Ga4AlN3As2 (Cm)

This crystal was built from In4AlN3P2 (Cm; itself made from InN by substitution) by replacing P by As, then replacing In by Ga.

Method
The geometry is from r2SCAN (our DFT code, 500 eV cutoff) under symmetry constraints. Values from PBEsol (our DFT code) and the machine-learned potential PET-OMAD-S follow a separate relaxation.

Computing times, on virtual CPUs of a shared AMD EPYC server
Method | k-points | One run
r2SCAN (our DFT code) | 9×9×9 | 2.2 min on 2 CPUs
r2SCAN (VASP) | 9×9×9 | not given
PBEsol (our DFT code) | 9×9×9 | 3.1 min on 1 CPU
HLE17 (VASP) | 9×9×9 | not given
r2SCAN+SOC (our DFT code) | 9×9×9 | 3.4 min on 4 CPUs
HSE06 (our DFT code) | 9×9×9 | 96 s on 16 CPUs
PET-OMAD-S | n/a | under 1 s on 1 CPU
One run is the wall time to compute the 10-atom cell from scratch, at fixed geometry with those k-points, plus any analysis of its bands, orbitals and charges, which differs between methods.

The density of states is a broadened average over interpolated bands, and can be 20% or more from the value at the Fermi level itself.

Structure
The crystal is monoclinic (Cm). Its primitive cell in POSCAR format:
Ga4AlN3As2
1.0
-3.4957 0 0
1.7478 -2.9311 4.9393
1.7478 5.7306 4.9455
N Al As Ga
3 1 2 4
Direct
0.577 0.0423 0.1116
0.7903 0.6383 0.9422
0.0253 0.259 0.7915
0.2053 0.5725 0.8382
0.21 0.8584 0.5616
0.3957 0.4437 0.3477
0.9851 0.979 0.9912
0.443 0.2289 0.657
0.6032 0.8538 0.3526
0.7652 0.3739 0.1564

Stability
At 0 K, PET-OMAD-S finds no imaginary vibration in a supercell of 80 atoms.

Properties
Property | Method and value
Formation energy (eV/atom) | r2SCAN gives −0.458, PBEsol gives −0.376, PET-OMAD-S gives −0.402
Volume per atom (Å³) | r2SCAN gives 14.96, PBEsol gives 14.93, PET-OMAD-S gives 14.91
Bulk modulus (GPa) | PET-OMAD-S gives 117
Density of states at E_F (states/eV per atom) | r2SCAN gives 0.03, PBEsol gives 0.05

It has no band gap in r2SCAN. It has none in HSE06 either.